Relaxed structures: Cd3SnTe4

In Cd3SnTe4, one Sn atom in 4 was replaced by In, Sb or Bi. All runs used one cell of 32 atoms, in which the atoms and the lattice relaxed.

In substituting for Sn in Cd3SnTe4 (P4/mmm), 1 in 4, relaxed in r2SCAN (VASP) (doubtful: the cell's symmetry or starting geometry may have kept it from a lower structure):
{"group": "I4/mmm", "cell": {"a": 8.694, "c": 24.488}, "sites": [["Cd", "4d", 0, 0.5, 0.25], ["Cd", "4e", 0, 0, 0.2499], ["Cd", "16m", 0.2497, 0.2497, 0.3729], ["In", "2a", 0, 0, 0], ["Sn", "2b", 0, 0, 0.5], ["Sn", "4c", 0, 0.5, 0], ["Te", "4e", 0, 0, 0.1244], ["Te", "4e", 0, 0, 0.3734], ["Te", "8f", 0.25, 0.25, 0.25], ["Te", "8g", 0, 0.5, 0.1269], ["Te", "8h", 0.248, 0.248, 0]]}

In substituting for Sn in Cd3SnTe4 (P4/mmm), 1 in 4, relaxed in PBE (VASP) (doubtful: the cell's symmetry or starting geometry may have kept it from a lower structure):
{"group": "I4/mmm", "cell": {"a": 8.756, "c": 24.635}, "sites": [["Cd", "4d", 0, 0.5, 0.25], ["Cd", "4e", 0, 0, 0.2498], ["Cd", "16m", 0.2497, 0.2497, 0.3731], ["In", "2a", 0, 0, 0], ["Sn", "2b", 0, 0, 0.5], ["Sn", "4c", 0, 0.5, 0], ["Te", "4e", 0, 0, 0.1245], ["Te", "4e", 0, 0, 0.3735], ["Te", "8f", 0.25, 0.25, 0.25], ["Te", "8g", 0, 0.5, 0.1267], ["Te", "8h", 0.2487, 0.2487, 0]]}

Sb substituting for Sn in Cd3SnTe4 (P4/mmm), 1 in 4, relaxed in r2SCAN (VASP) (doubtful: the cell's symmetry or starting geometry may have kept it from a lower structure):
{"group": "I4/mmm", "cell": {"a": 8.691, "c": 24.638}, "sites": [["Cd", "4d", 0, 0.5, 0.25], ["Cd", "4e", 0, 0, 0.2512], ["Cd", "16m", 0.2494, 0.2494, 0.3724], ["Sb", "2a", 0, 0, 0], ["Sn", "2b", 0, 0, 0.5], ["Sn", "4c", 0, 0.5, 0], ["Te", "4e", 0, 0, 0.1249], ["Te", "4e", 0, 0, 0.3737], ["Te", "8f", 0.25, 0.25, 0.25], ["Te", "8g", 0, 0.5, 0.1269], ["Te", "8h", 0.2494, 0.2494, 0]]}

Sb substituting for Sn in Cd3SnTe4 (P4/mmm), 1 in 4, relaxed in PBE (VASP) (doubtful: the cell's symmetry or starting geometry may have kept it from a lower structure):
{"group": "I4/mmm", "cell": {"a": 8.751, "c": 24.798}, "sites": [["Cd", "4d", 0, 0.5, 0.25], ["Cd", "4e", 0, 0, 0.2512], ["Cd", "16m", 0.2495, 0.2495, 0.3726], ["Sb", "2a", 0, 0, 0], ["Sn", "2b", 0, 0, 0.5], ["Sn", "4c", 0, 0.5, 0], ["Te", "4e", 0, 0, 0.1248], ["Te", "4e", 0, 0, 0.3738], ["Te", "8f", 0.25, 0.25, 0.25], ["Te", "8g", 0, 0.5, 0.1267], ["Te", "8h", 0.2489, 0.2489, 0]]}

Bi substituting for Sn in Cd3SnTe4 (P4/mmm), 1 in 4, relaxed in r2SCAN (VASP) (doubtful: the cell's symmetry or starting geometry may have kept it from a lower structure):
{"group": "I4/mmm", "cell": {"a": 8.718, "c": 24.653}, "sites": [["Bi", "2a", 0, 0, 0], ["Cd", "4d", 0, 0.5, 0.25], ["Cd", "4e", 0, 0, 0.2517], ["Cd", "16m", 0.2492, 0.2492, 0.3722], ["Sn", "2b", 0, 0, 0.5], ["Sn", "4c", 0, 0.5, 0], ["Te", "4e", 0, 0, 0.1269], ["Te", "4e", 0, 0, 0.3734], ["Te", "8f", 0.25, 0.25, 0.25], ["Te", "8g", 0, 0.5, 0.127], ["Te", "8h", 0.2483, 0.2483, 0.5]]}

Bi substituting for Sn in Cd3SnTe4 (P4/mmm), 1 in 4, relaxed in PBE (VASP) (doubtful: the cell's symmetry or starting geometry may have kept it from a lower structure):
{"group": "I4/mmm", "cell": {"a": 8.777, "c": 24.817}, "sites": [["Bi", "2a", 0, 0, 0], ["Cd", "4d", 0, 0.5, 0.25], ["Cd", "4e", 0, 0, 0.2518], ["Cd", "16m", 0.2493, 0.2493, 0.3724], ["Sn", "2b", 0, 0, 0.5], ["Sn", "4c", 0, 0.5, 0], ["Te", "4e", 0, 0, 0.1267], ["Te", "4e", 0, 0, 0.3736], ["Te", "8f", 0.25, 0.25, 0.25], ["Te", "8g", 0, 0.5, 0.1268], ["Te", "8h", 0.2486, 0.2486, 0.5]]}
